Computed properties of SnMo2Se4Te2 (Cm)

This crystal was built from ZrMo2Se4Te2 (Cm; itself made from MoSe2 by substitution) by replacing Zr by Sn.

We optimised the atoms and lattice with plane-wave r2SCAN+rVV10, keeping the symmetry. We then ran the hybrid HSE06 and the hybrid HISS on the result. For comparison we relaxed it with rVV10.

Computing times, on virtual CPUs of a shared AMD EPYC server
Method | k-points | One run
r2SCAN+rVV10 | 9×9×9 | 4.5 min on 2 CPUs
rVV10 | 9×9×9 | 3.5 min on 2 CPUs
r2SCAN | 9×9×9 | 2.4 min on 2 CPUs
HISS | 9×9×9 | 3.5 min on 16 CPUs
HSE06 | 9×9×9 | 2.7 min on 16 CPUs
One run is the wall time to compute the 9-atom cell from scratch, at fixed geometry with those k-points, plus any analysis of its bands, orbitals and charges, which differs between methods.

HSE06 tends to make a metal's bands too wide and its moments too large, so a GGA is often nearer to measurement. HISS tends to make a metal's bands too wide and its moments too large, so a GGA is often nearer to measurement. HISS is a doubly range-separated hybrid on PBE, with exact exchange only at middle range. The density of states is a broadened average over interpolated bands, and can be 20% or more from the value at the Fermi level itself.

The crystal is monoclinic (Cm). Its primitive cell in POSCAR format:
SnMo2Se4Te2
1.0
0 0 -3.4308
-4.6216 -4.8697 1.7154
-8.1867 5.2051 1.7154
Se Sn Mo Te
4 1 2 2
Direct
0.6618 0.2451 0.0786
0.308 0.2408 0.3752
0.8004 0.7708 0.83
0.0201 0.2667 0.7735
0.8021 0.0309 0.5733
0.1015 0.9974 0.2056
0.4585 0.0122 0.9048
0.4281 0.7191 0.1372
0.0848 0.7141 0.4555

Formation energy (eV/atom): r2SCAN+rVV10 gives −0.329, rVV10 gives −0.234
Volume per atom (Å³): r2SCAN+rVV10 gives 24.37, rVV10 gives 25.39
Density of states at E_F (states/eV per atom): r2SCAN+rVV10 gives 0.30, HSE06 gives 0.23, rVV10 gives 0.38, HISS gives 0.22

It has no band gap in r2SCAN+rVV10. It has none in HISS or HSE06 either.